CaGaC (P4/nmm)

CaGaC was built from CaGaN (P4/nmm) by replacing N by C.

Method
We optimised the atoms and lattice with plane-wave r2SCAN in our DFT code, keeping the symmetry. For comparison we relaxed it with PBEsol (our DFT code).

Computing times, on virtual CPUs of a shared Intel Xeon (Granite Rapids) server
Method | k-points | One run
r2SCAN (our DFT code) | 11×11×5 | 30 s on 1 CPU
PBEsol (our DFT code) | 11×11×5 | 12 s on 1 CPU
r2SCAN+D3(BJ) (our DFT code) | 11×11×5 | 21 s on 1 CPU
One run is the wall time to compute the 6-atom cell from scratch, at fixed geometry with those k-points, plus any analysis of its bands, orbitals and charges, which differs between methods.

The formation energy's elemental references include diamond-cubic C. The plasma energy is the unscreened one, from the bands' slopes on the Fermi surface, which was sampled on a fine grid of its own, and not on the k-mesh. It is not the plasmon's energy, which is shifted by transitions between bands. Among metals that have been measured, Drude fits to optical data mostly come within 10% of such values for simple and noble metals. They are up to about 40% lower for transition metals and their compounds, and lower still for strongly correlated ones. The mean over directions is a root mean square, and can be far from the value in any one direction: here the values in the basal plane and along c differ by a factor of up to 2.7. The product ρλ of resistivity and mean free path follows from the Fermi surface alone, which was sampled on a fine grid of its own, and not on the k-mesh. It assumes one mean free path λ for all electrons, and gives neither ρ nor λ by itself. The smaller it is, the less resistivity a thin film's or wire's surfaces add. As a guide to real films it is rough: among metals that have been measured, fits to resistivity against thickness match it for some, and are larger for most, at times tenfold. The mean over directions is a harmonic one, and can be far from the value in any one direction: here the values in the basal plane and along c differ by a factor of up to 5.4.

Structure
Tetragonal, P4/nmm (No. 129, origin choice 1), with a = 3.644 Å, c = 7.930 Å
C 2c (1/2, 0, 0.322)
Ca 2c (0, 1/2, 0.347)
Ga 2c (1/2, 0, 0.083)

Properties
Property | r2SCAN | PBEsol
Formation energy (eV/atom) | 0.253 | 0.336
Volume per atom (Å³) | 17.55 | 17.03
Drude plasma energy (mean over directions), in eV | 4.01 | 4.14
Resistivity times mean free path, ρλ (mean over directions), in 10⁻¹⁶ Ω m² | 12.0 | 11.6

It has no band gap in r2SCAN. BLYP in the program VASP disagrees on the volume per atom, giving 18.89 Å³.

Stability
At 0 K, PBEsol finds it unstable against strain. In r2SCAN it is unstable against its elements.